Relaxed structures: CoNi4Cu3

The amount of Ag in CoNi4Cu3 was varied, by putting it in place of one Cu atom (next to 3 Co and 9 Cu) in cells of 32 and 16 atoms. In each cell the atoms and the lattice relaxed.

CoNi4Cu3 (P3m1), spin-polarized, relaxed in r2SCAN:
{"group": "P3m1", "cell": {"a": 2.476, "c": 16.456}, "sites": [["Co", "1b", "1/3", "2/3", 0.5662], ["Cu", "1b", "1/3", "2/3", 0.3093], ["Cu", "1b", "1/3", "2/3", 0.8143], ["Cu", "1c", "2/3", "1/3", 0.4376], ["Ni", "1b", "1/3", "2/3", 0.0616], ["Ni", "1c", "2/3", "1/3", 0.1831], ["Ni", "1c", "2/3", "1/3", 0.6876], ["Ni", "1c", "2/3", "1/3", 0.9403]]}

CoNi4Cu3 (P3m1), spin-polarized, relaxed in HSE06 (doubtful):
{"group": "P3m1", "cell": {"a": 2.52, "c": 16.968}, "sites": [["Co", "1b", "1/3", "2/3", 0.5647], ["Cu", "1b", "1/3", "2/3", 0.3087], ["Cu", "1b", "1/3", "2/3", 0.8153], ["Cu", "1c", "2/3", "1/3", 0.4357], ["Ni", "1b", "1/3", "2/3", 0.0621], ["Ni", "1c", "2/3", "1/3", 0.1834], ["Ni", "1c", "2/3", "1/3", 0.6894], ["Ni", "1c", "2/3", "1/3", 0.9406]]}

Ag substituting for Cu (next to 3 Co and 9 Cu) in CoNi4Cu3 (P3m1), 8.33% Ag, spin-polarized, relaxed in PBEsol:
{"group": "P3m1", "cell": {"a": 4.96, "c": 16.398}, "sites": [["Ag", "1a", 0, 0, 0.4372], ["Co", "1b", "1/3", "2/3", 0.5683], ["Co", "3d", 0.3377, 0.1688, 0.5706], ["Cu", "1b", "1/3", "2/3", 0.3095], ["Cu", "1b", "1/3", "2/3", 0.8146], ["Cu", "3d", 0.3333, 0.1666, 0.8145], ["Cu", "3d", 0.337, 0.1685, 0.3055], ["Cu", "3d", 0.5004, 0.0008, 0.4393], ["Ni", "1a", 0, 0, 0.1814], ["Ni", "1a", 0, 0, 0.6884], ["Ni", "1a", 0, 0, 0.9396], ["Ni", "1b", "1/3", "2/3", 0.0604], ["Ni", "3d", 0.001, 0.5005, 0.6887], ["Ni", "3d", 0.0014, 0.5007, 0.1816], ["Ni", "3d", 0.3335, 0.1667, 0.0605], ["Ni", "3d", 0.5, 0.0001, 0.9396]]}

Ag substituting for Cu (next to 3 Co and 9 Cu) in CoNi4Cu3 (P3m1), 8.33% Ag, spin-polarized, relaxed in r2SCAN:
{"group": "P3m1", "cell": {"a": 4.98, "c": 16.538}, "sites": [["Ag", "1a", 0, 0, 0.4359], ["Co", "1b", "1/3", "2/3", 0.5682], ["Co", "3d", 0.3373, 0.1686, 0.5705], ["Cu", "1b", "1/3", "2/3", 0.3087], ["Cu", "1b", "1/3", "2/3", 0.8156], ["Cu", "3d", 0.3334, 0.1667, 0.8154], ["Cu", "3d", 0.3373, 0.1687, 0.3044], ["Cu", "3d", 0.5004, 0.0008, 0.4383], ["Ni", "1a", 0, 0, 0.1806], ["Ni", "1a", 0, 0, 0.6899], ["Ni", "1a", 0, 0, 0.9403], ["Ni", "1b", "1/3", "2/3", 0.0603], ["Ni", "3d", 0.001, 0.5005, 0.69], ["Ni", "3d", 0.0015, 0.5008, 0.1807], ["Ni", "3d", 0.3335, 0.1667, 0.0605], ["Ni", "3d", 0.5, 0, 0.9403]]}

Ag substituting for Cu (next to 3 Co and 9 Cu) in CoNi4Cu3 (P3m1), 16.7% Ag, spin-polarized, relaxed in PBEsol:
16
Lattice="2.5036 0 0 -1.2518 2.1682 0 0 0 32.8259" pbc="T T T"
Ni 0 1.445 0.843
Ni 1.252 0.723 2.813
Cu 0 1.445 4.844
Ag 1.252 0.723 7.187
Co 0 1.445 9.543
Ni 1.252 0.723 11.467
Cu 0 1.445 13.521
Ni 1.252 0.723 15.559
Ni 0 1.445 17.527
Ni 1.252 0.723 19.498
Cu 0 1.445 21.535
Cu 1.252 0.723 23.615
Co 0 1.445 25.678
Ni 1.252 0.723 27.611
Cu 0 1.445 29.663
Ni 1.252 0.723 31.701

Ag substituting for Cu (next to 3 Co and 9 Cu) in CoNi4Cu3 (P3m1), 16.7% Ag, spin-polarized, relaxed in r2SCAN:
16
Lattice="2.5136 0 0 -1.2568 2.1768 0 0 0 33.1453" pbc="T T T"
Ni 0 1.451 0.84
Ni 1.257 0.726 2.815
Cu 0 1.451 4.861
Ag 1.257 0.726 7.239
Co 0 1.451 9.643
Ni 1.257 0.726 11.617
Cu 0 1.451 13.68
Ni 1.257 0.726 15.733
Ni 0 1.451 17.705
Ni 1.257 0.726 19.681
Cu 0 1.451 21.734
Cu 1.257 0.726 23.825
Co 0 1.451 25.921
Ni 1.257 0.726 27.896
Cu 0 1.451 29.96
Ni 1.257 0.726 32.012

Ag substituting for Cu (next to 3 Co and 9 Cu) in CoNi4Cu3 (P3m1), 16.7% Ag, spin-polarized, relaxed in HSE06 (doubtful):
16
Lattice="2.5612 0 0 -1.2806 2.2181 0 0 0 34.1178" pbc="T T T"
Ni 0 1.479 0.907
Ni 1.281 0.739 2.945
Cu 0 1.479 5.04
Ag 1.281 0.739 7.444
Co 0 1.479 9.873
Ni 1.281 0.739 11.937
Cu 0 1.479 14.052
Ni 1.281 0.739 16.164
Ni 0 1.479 18.206
Ni 1.281 0.739 20.243
Cu 0 1.479 22.351
Cu 1.281 0.739 24.49
Co 0 1.479 26.668
Ni 1.281 0.739 28.76
Cu 0 1.479 30.875
Ni 1.281 0.739 32.986
